Cubic SrSn3Se4 from first principles

SrSn3Se4 was modelled from SnSe (Fm-3m) by replacing 25% of the Sn by Sr in an ordered pattern.

How was it computed?
PBEsol: plane-wave DFT (Quantum ESPRESSO), gave the structure
PBE0: hybrid DFT (VASP), at the PBEsol geometry
PET-OMAD-S: machine-learned potential, relaxed for itself
r2SCAN: meta-GGA DFT (VASP), relaxed for itself

Computing times, on virtual CPUs of a shared Intel Xeon server
Method | k-points | One run
PBEsol (Quantum ESPRESSO) | 4×4×4 | 2.6 min on 2 CPUs
r2SCAN (VASP) | 4×4×4 | not given
MS0 (VASP) | 4×4×4 | not given
PBE0 (VASP) | 2×2×2 | not given
HSE06 (VASP) | 2×2×2 | not given
PET-OMAD-S | n/a | under 1 s on 1 CPU
One run is the wall time to compute the 8-atom cell from scratch, at fixed geometry with those k-points, plus any analysis of its bands, orbitals and charges, which differs between methods.

PBE0 is a global hybrid on PBE. PBE0 typically makes a semiconductor's gap 0.5 eV too wide. A review of the runs doubts the band gap from PBE0 (VASP), as the run may have ended in a false, metastable or unconverged electronic or spin state.

Where are the atoms?
The crystal is cubic (Pm-3m). Its primitive cell in fractional coordinates:
a, b, c = 6.014, 6.014, 6.014 Å; α, β, γ = 90°, 90°, 90°
Se 0.5 0.5 0.5
Se 0.5 0 0
Se 0 0.5 0
Se 0 0 0.5
Sr 0 0 0
Sn 0 0.5 0.5
Sn 0.5 0 0.5
Sn 0.5 0.5 0

Sr has 6 Se at 3.01 Å; Sn has 6 Se at 3.01 Å.

What does the calculation predict?
Property | PBEsol | PBE0 | PET-OMAD-S | r2SCAN
Band gap (eV) | 0.00 | 0.61 | n/a | 0.00
Formation energy (eV/atom) | −0.834 | n/a | −0.851 | −0.881
Volume per atom (Å³) | 27.19 | n/a | 27.28 | 28.33
Bulk modulus (GPa) | 54 | n/a | 45 | n/a
Shear modulus (GPa) | 27 | n/a | 23 | n/a
Debye temperature from elasticity (K) | 238 | n/a | 219 | n/a

It has no band gap in PBEsol.

What is known of its stability?
At 0 K, PBEsol finds a vibration that is very soft or unstable, though LDA in the program VASP finds no imaginary vibration at the zone centre.